Relaxed structures: InAs

In InAs, one In atom in 16 was replaced by Ge or Hg. All runs used one cell of 32 atoms, in which the atoms and the lattice relaxed.

InAs (Fm-3m), relaxed in HSE03:
{"group": "Fm-3m", "cell": {"a": 5.685}, "sites": [["As", "4b", 0, 0, 0.5], ["In", "4a", 0, 0, 0]]}

Ge substituting for In in InAs (Fm-3m), 1 in 16, relaxed in PBEsol:
{"group": "Im-3m", "cell": {"a": 11.274}, "sites": [["As", "8c", 0.25, 0.25, 0.25], ["As", "12d", 0, 0.25, 0.5], ["As", "12e", 0, 0, 0.2412], ["Ge", "2a", 0, 0, 0], ["In", "6b", 0, 0, 0.5], ["In", "24h", 0, 0.2494, 0.2494]]}

Ge substituting for In in InAs (Fm-3m), 1 in 16, relaxed in r2SCAN:
{"group": "Im-3m", "cell": {"a": 11.336}, "sites": [["As", "8c", 0.25, 0.25, 0.25], ["As", "12d", 0, 0.25, 0.5], ["As", "12e", 0, 0, 0.2431], ["Ge", "2a", 0, 0, 0], ["In", "6b", 0, 0, 0.5], ["In", "24h", 0, 0.2493, 0.2493]]}

Ge substituting for In in InAs (Fm-3m), 1 in 16, relaxed in HSE03:
{"group": "Im-3m", "cell": {"a": 11.339}, "sites": [["As", "8c", 0.25, 0.25, 0.25], ["As", "12d", 0, 0.25, 0.5], ["As", "12e", 0, 0, 0.2417], ["Ge", "2a", 0, 0, 0], ["In", "6b", 0, 0, 0.5], ["In", "24h", 0, 0.2493, 0.2493]]}

Ge substituting for In in InAs (Fm-3m), 1 in 16, relaxed in HSE06:
{"group": "Im-3m", "cell": {"a": 11.317}, "sites": [["As", "8c", 0.25, 0.25, 0.25], ["As", "12d", 0, 0.25, 0.5], ["As", "12e", 0, 0, 0.2422], ["Ge", "2a", 0, 0, 0], ["In", "6b", 0, 0, 0.5], ["In", "24h", 0, 0.2492, 0.2492]]}

Hg substituting for In in InAs (Fm-3m), 1 in 16, relaxed in PBEsol:
32
Lattice="-5.6601 5.6498 5.6599 -5.6597 -5.6495 -5.6597 -5.6599 -5.6498 5.6601" pbc="T T T"
As -2.844 -2.819 -2.82
As -5.673 -5.646 -2.701
In -8.51 -8.462 0.011
As -8.575 -5.644 0.011
In -5.674 -5.644 0.011
In -8.51 -2.827 0.011
As -5.672 -2.82 0.01
In -2.836 -2.828 0.011
As -8.385 0.004 0.011
In -5.673 0.005 0.01
As -2.961 0.006 0.011
Hg -0.013 0.005 0.011
As -5.673 -5.644 2.723
In -11.333 -8.462 2.834
As -11.333 -5.644 2.769
In -11.333 -2.827 2.834
As -8.504 -2.821 2.84
In -5.674 -2.812 2.848
As -2.843 -2.821 2.841
In -8.517 0.005 2.827
In -2.83 0.004 2.827
In -5.673 2.822 2.848
As -2.843 2.829 2.841
In -8.489 -5.646 2.855
As -5.674 0.004 2.913
As -5.673 -3.015 5.671
As -11.334 -2.82 5.672
In -8.496 -2.812 5.671
As -8.431 0.004 5.67
In -5.673 0.006 5.671
As -5.675 3.025 5.669
In -8.517 0.004 8.514
